Hexagonal WPH from first principles

This crystal was built from WPF (P-6m2; itself made from WS2 by substitution) by replacing F by H.

How was it computed?
The geometry is from rev-vdW-DF2 (VASP, 520 eV cutoff) under symmetry constraints.

Computing times, on virtual CPUs of a shared server
Method | k-points | One run
rev-vdW-DF2 (VASP) | 15×15×3 | 1.7 min on 4 CPUs
r2SCAN+rVV10 (VASP) | 15×15×3 | 5.5 min on 1 CPU
One run is the wall time to compute the 6-atom cell from scratch, at fixed geometry with those k-points, plus any analysis of its bands, orbitals and charges, which differs between methods.

The cell's proportions changed by 65% as it relaxed. The density of states is a broadened average over interpolated bands, and can be 20% or more from the value at the Fermi level itself.

Where are the atoms?
{"space_group": "P-6m2 (No. 187)", "abc_angstrom": [3.047, 3.047, 8.446], "angles": [90, 90, 120], "sites": [["H", "2g", 0, 0, 0.1047], ["P", "2i", 0.6667, 0.3333, 0.2992], ["W", "1e", 0.6667, 0.3333, 0], ["W", "1b", 0, 0, 0.5]]}

What does the calculation predict?
Property | rev-vdW-DF2
Volume per atom (Å³) | 11.32
Density of states at E_F (states/eV per atom) | 0.28

It has no band gap in rev-vdW-DF2, and the states at the Fermi level are mainly W d.